Relaxed structures: IrN2

Biaxial strain was applied to IrN2 in the (010) plane. Positive strain is tensile. The atoms and the rest of the lattice relaxed, so that the only stress is the imposed one.

IrN2 (P21/c), relaxed in HISS:
{"group": "P2_1/c", "cell": {"a": 4.778, "b": 4.855, "c": 4.819, "beta": 107.92}, "sites": [["Ir", "4e", 0.2317, 0.5003, 0.7194], ["N", "4e", 0.1842, 0.5957, 0.3], ["N", "4e", 0.3244, 0.0863, 0.658]]}

IrN2 (P21/c), -2.4% biaxial strain in the (010) plane, relaxed in HSE06:
{"group": "P2_1/c", "cell": {"a": 4.687, "b": 4.907, "c": 4.726, "beta": 108.03}, "sites": [["Ir", "4e", 0.233, 0.5001, 0.7206], ["N", "4e", 0.1859, 0.599, 0.2991], ["N", "4e", 0.3242, 0.0884, 0.6589]]}

IrN2 (P21/c), -2.4% biaxial strain in the (010) plane, relaxed in PBEsol:
{"group": "P2_1/c", "cell": {"a": 4.705, "b": 4.912, "c": 4.743, "beta": 108.18}, "sites": [["Ir", "4e", 0.234, 0.5, 0.7215], ["N", "4e", 0.1862, 0.6004, 0.2992], ["N", "4e", 0.3245, 0.089, 0.6592]]}

IrN2 (P21/c), -2.4% biaxial strain in the (010) plane, relaxed in r2SCAN:
{"group": "P2_1/c", "cell": {"a": 4.721, "b": 4.936, "c": 4.76, "beta": 108.02}, "sites": [["Ir", "4e", 0.2334, 0.5003, 0.7209], ["N", "4e", 0.1861, 0.5998, 0.2992], ["N", "4e", 0.3246, 0.0885, 0.659]]}

IrN2 (P21/c), -2.4% biaxial strain in the (010) plane, relaxed in r2SCAN+D3(BJ)-ATM:
{"group": "P2_1/c", "cell": {"a": 4.714, "b": 4.929, "c": 4.753, "beta": 108.04}, "sites": [["Ir", "4e", 0.2335, 0.5002, 0.721], ["N", "4e", 0.1862, 0.5999, 0.2992], ["N", "4e", 0.3245, 0.0887, 0.659]]}

IrN2 (P21/c), -2.4% biaxial strain in the (010) plane, relaxed in HISS:
{"group": "P2_1/c", "cell": {"a": 4.664, "b": 4.89, "c": 4.704, "beta": 107.94}, "sites": [["Ir", "4e", 0.2326, 0.5001, 0.7203], ["N", "4e", 0.1855, 0.5983, 0.2992], ["N", "4e", 0.324, 0.0882, 0.6589]]}

IrN2 (P21/c), -1.2% biaxial strain in the (010) plane, relaxed in HSE06:
{"group": "P2_1/c", "cell": {"a": 4.744, "b": 4.889, "c": 4.784, "beta": 108.03}, "sites": [["Ir", "4e", 0.2326, 0.5002, 0.7202], ["N", "4e", 0.1853, 0.5978, 0.2995], ["N", "4e", 0.3244, 0.0874, 0.6585]]}

IrN2 (P21/c), -1.2% biaxial strain in the (010) plane, relaxed in PBEsol:
{"group": "P2_1/c", "cell": {"a": 4.763, "b": 4.892, "c": 4.802, "beta": 108.18}, "sites": [["Ir", "4e", 0.2336, 0.5001, 0.7211], ["N", "4e", 0.1856, 0.5993, 0.2996], ["N", "4e", 0.3248, 0.0881, 0.6588]]}

IrN2 (P21/c), -1.2% biaxial strain in the (010) plane, relaxed in r2SCAN:
{"group": "P2_1/c", "cell": {"a": 4.779, "b": 4.917, "c": 4.818, "beta": 108.02}, "sites": [["Ir", "4e", 0.2331, 0.5003, 0.7206], ["N", "4e", 0.1855, 0.5987, 0.2995], ["N", "4e", 0.3248, 0.0876, 0.6587]]}

IrN2 (P21/c), -1.2% biaxial strain in the (010) plane, relaxed in r2SCAN+D3(BJ)-ATM:
{"group": "P2_1/c", "cell": {"a": 4.772, "b": 4.91, "c": 4.812, "beta": 108.04}, "sites": [["Ir", "4e", 0.2331, 0.5003, 0.7206], ["N", "4e", 0.1856, 0.5988, 0.2995], ["N", "4e", 0.3248, 0.0878, 0.6587]]}

IrN2 (P21/c), -1.2% biaxial strain in the (010) plane, relaxed in HISS:
{"group": "P2_1/c", "cell": {"a": 4.721, "b": 4.872, "c": 4.761, "beta": 107.94}, "sites": [["Ir", "4e", 0.2321, 0.5002, 0.7199], ["N", "4e", 0.1849, 0.597, 0.2997], ["N", "4e", 0.3243, 0.0872, 0.6584]]}

IrN2 (P21/c), +1.2% biaxial strain in the (010) plane, relaxed in HSE06:
{"group": "P2_1/c", "cell": {"a": 4.86, "b": 4.856, "c": 4.901, "beta": 108.03}, "sites": [["Ir", "4e", 0.2318, 0.5004, 0.7195], ["N", "4e", 0.1842, 0.5955, 0.3001], ["N", "4e", 0.3244, 0.0859, 0.6582]]}

IrN2 (P21/c), +1.2% biaxial strain in the (010) plane, relaxed in PBEsol:
{"group": "P2_1/c", "cell": {"a": 4.878, "b": 4.856, "c": 4.918, "beta": 108.18}, "sites": [["Ir", "4e", 0.2329, 0.5002, 0.7204], ["N", "4e", 0.1846, 0.5974, 0.3001], ["N", "4e", 0.325, 0.0866, 0.6586]]}

IrN2 (P21/c), +1.2% biaxial strain in the (010) plane, relaxed in r2SCAN:
{"group": "P2_1/c", "cell": {"a": 4.895, "b": 4.882, "c": 4.936, "beta": 108.02}, "sites": [["Ir", "4e", 0.2324, 0.5005, 0.72], ["N", "4e", 0.1846, 0.5967, 0.3001], ["N", "4e", 0.3248, 0.0862, 0.6586]]}

IrN2 (P21/c), +1.2% biaxial strain in the (010) plane, relaxed in r2SCAN+D3(BJ)-ATM:
{"group": "P2_1/c", "cell": {"a": 4.888, "b": 4.875, "c": 4.929, "beta": 108.04}, "sites": [["Ir", "4e", 0.2325, 0.5005, 0.72], ["N", "4e", 0.1846, 0.5968, 0.3001], ["N", "4e", 0.3248, 0.0863, 0.6585]]}

IrN2 (P21/c), +1.2% biaxial strain in the (010) plane, relaxed in HISS:
{"group": "P2_1/c", "cell": {"a": 4.836, "b": 4.839, "c": 4.877, "beta": 107.94}, "sites": [["Ir", "4e", 0.2313, 0.5004, 0.7192], ["N", "4e", 0.1837, 0.5945, 0.3004], ["N", "4e", 0.3242, 0.0855, 0.6581]]}

IrN2 (P21/c), +2.4% biaxial strain in the (010) plane, relaxed in HSE06:
{"group": "P2_1/c", "cell": {"a": 4.917, "b": 4.841, "c": 4.959, "beta": 108.03}, "sites": [["Ir", "4e", 0.2314, 0.5006, 0.7193], ["N", "4e", 0.1837, 0.5945, 0.3003], ["N", "4e", 0.324, 0.0853, 0.6584]]}

IrN2 (P21/c), +2.4% biaxial strain in the (010) plane, relaxed in PBEsol:
{"group": "P2_1/c", "cell": {"a": 4.936, "b": 4.84, "c": 4.977, "beta": 108.18}, "sites": [["Ir", "4e", 0.2326, 0.5004, 0.7201], ["N", "4e", 0.1843, 0.5966, 0.3003], ["N", "4e", 0.3248, 0.086, 0.6588]]}

IrN2 (P21/c), +2.4% biaxial strain in the (010) plane, relaxed in r2SCAN:
{"group": "P2_1/c", "cell": {"a": 4.953, "b": 4.865, "c": 4.994, "beta": 108.02}, "sites": [["Ir", "4e", 0.2321, 0.5007, 0.7198], ["N", "4e", 0.1842, 0.5958, 0.3001], ["N", "4e", 0.3244, 0.0857, 0.6589]]}

IrN2 (P21/c), +2.4% biaxial strain in the (010) plane, relaxed in r2SCAN+D3(BJ)-ATM:
{"group": "P2_1/c", "cell": {"a": 4.946, "b": 4.858, "c": 4.987, "beta": 108.04}, "sites": [["Ir", "4e", 0.2322, 0.5006, 0.7198], ["N", "4e", 0.1843, 0.5959, 0.3002], ["N", "4e", 0.3245, 0.0858, 0.6588]]}

IrN2 (P21/c), +2.4% biaxial strain in the (010) plane, relaxed in HISS:
{"group": "P2_1/c", "cell": {"a": 4.893, "b": 4.825, "c": 4.935, "beta": 107.94}, "sites": [["Ir", "4e", 0.2309, 0.5006, 0.7189], ["N", "4e", 0.1832, 0.5934, 0.3006], ["N", "4e", 0.3239, 0.0849, 0.6581]]}

IrN2 (P21/c), +2.4% biaxial strain in the (010) plane, other dimensions held, relaxed in HSE06:
{"group": "P2_1/c", "cell": {"a": 4.917, "b": 4.871, "c": 4.959, "beta": 108.03}, "sites": [["Ir", "4e", 0.2313, 0.5007, 0.7193], ["N", "4e", 0.1838, 0.5946, 0.3002], ["N", "4e", 0.3239, 0.0853, 0.6586]]}

IrN2 (P21/c), +2.4% biaxial strain in the (010) plane, other dimensions held, relaxed in PBEsol:
{"group": "P2_1/c", "cell": {"a": 4.936, "b": 4.874, "c": 4.977, "beta": 108.18}, "sites": [["Ir", "4e", 0.2325, 0.5005, 0.7203], ["N", "4e", 0.1844, 0.5967, 0.3002], ["N", "4e", 0.3247, 0.0859, 0.659]]}

IrN2 (P21/c), +2.4% biaxial strain in the (010) plane, other dimensions held, relaxed in r2SCAN:
{"group": "P2_1/c", "cell": {"a": 4.953, "b": 4.899, "c": 4.994, "beta": 108.02}, "sites": [["Ir", "4e", 0.2319, 0.5008, 0.7199], ["N", "4e", 0.1844, 0.5959, 0.3001], ["N", "4e", 0.3243, 0.0856, 0.6591]]}

IrN2 (P21/c), +2.4% biaxial strain in the (010) plane, other dimensions held, relaxed in r2SCAN+D3(BJ)-ATM:
{"group": "P2_1/c", "cell": {"a": 4.946, "b": 4.892, "c": 4.987, "beta": 108.04}, "sites": [["Ir", "4e", 0.232, 0.5007, 0.7199], ["N", "4e", 0.1844, 0.596, 0.3001], ["N", "4e", 0.3244, 0.0857, 0.659]]}

IrN2 (P21/c), +2.4% biaxial strain in the (010) plane, other dimensions held, relaxed in HISS:
{"group": "P2_1/c", "cell": {"a": 4.893, "b": 4.855, "c": 4.935, "beta": 107.94}, "sites": [["Ir", "4e", 0.2308, 0.5006, 0.719], ["N", "4e", 0.1833, 0.5936, 0.3005], ["N", "4e", 0.3238, 0.0849, 0.6584]]}
